Relaxed structures: ZnSiP2

Films of ZnSiP2 with (11-20) faces were cut to different thicknesses. Each has the bulk's composition, and bare surfaces. Indices refer to the conventional cell of the ordered crystal (P3m1). The in-plane lattice was held at the bulk's, and all atoms relaxed.

The (11-20) surface of ZnSiP2 (P3m1), 3.8 Å film, relaxed in PBE (VASP):
8
Lattice="6.2878 0 0 0 6.5659 0 0 0 14.8954" pbc="T T F"
P 4.067 5.374 6.106
P 0.856 3.354 6.656
Si 5.999 5.209 7.043
Zn 3.163 3.572 7.274
Zn 3.163 0.289 7.622
Si 5.999 1.926 7.853
P 0.856 0.071 8.239
P 4.067 2.091 8.79

The (11-20) surface of ZnSiP2 (P3m1), 5.7 Å film, relaxed in PBE (VASP):
12
Lattice="6.2878 0 0 0 6.5659 0 0 0 16.7908" pbc="T T F"
P 4.049 5.615 6.215
P 0.746 3.222 6.44
Zn 3.07 3.575 6.814
Si 5.997 5.121 6.954
P 4.031 2.165 8.395
Si 6.278 2.262 8.395
Zn 3.381 6.475 8.395
P 0.842 6.559 8.395
Si 5.997 5.121 9.837
Zn 3.07 3.575 9.977
P 0.746 3.222 10.351
P 4.049 5.615 10.576

The (11-20) surface of ZnSiP2 (P3m1), 7.6 Å film, relaxed in PBE (VASP):
16
Lattice="6.2878 0 0 0 6.5659 0 0 0 18.6862" pbc="T T F"
P 4.035 5.595 6.053
P 0.776 3.268 6.608
Zn 3.116 3.643 6.934
Si 5.915 5.142 6.952
Zn 3.328 6.498 8.171
P 0.805 6.529 8.348
Si 6.21 2.181 8.41
P 3.984 2.163 8.469
P 3.984 5.446 10.217
P 0.805 3.246 10.339
Si 6.21 5.464 10.276
Zn 3.328 3.215 10.515
Si 5.915 1.859 11.734
Zn 3.116 0.36 11.752
P 0.776 6.551 12.078
P 4.035 2.312 12.634

The (11-20) surface of ZnSiP2 (P3m1), 9.5 Å film, relaxed in PBE (VASP):
20
Lattice="6.2878 0 0 0 6.5659 0 0 0 20.5816" pbc="T T F"
P 4.038 5.647 6.095
P 0.76 3.276 6.585
Zn 3.102 3.655 6.833
Si 5.9 5.133 6.999
Zn 3.318 6.494 8.246
P 3.98 2.158 8.325
Si 6.197 2.199 8.403
P 0.796 6.537 8.412
P 0.808 3.228 10.291
Zn 3.288 3.218 10.291
Si 6.179 5.428 10.291
P 3.966 5.472 10.291
Si 6.197 2.199 12.179
P 0.796 6.537 12.17
P 3.98 2.158 12.257
Zn 3.318 6.494 12.336
Si 5.9 5.133 13.583
Zn 3.102 3.655 13.748
P 0.76 3.276 13.996
P 4.038 5.647 14.486
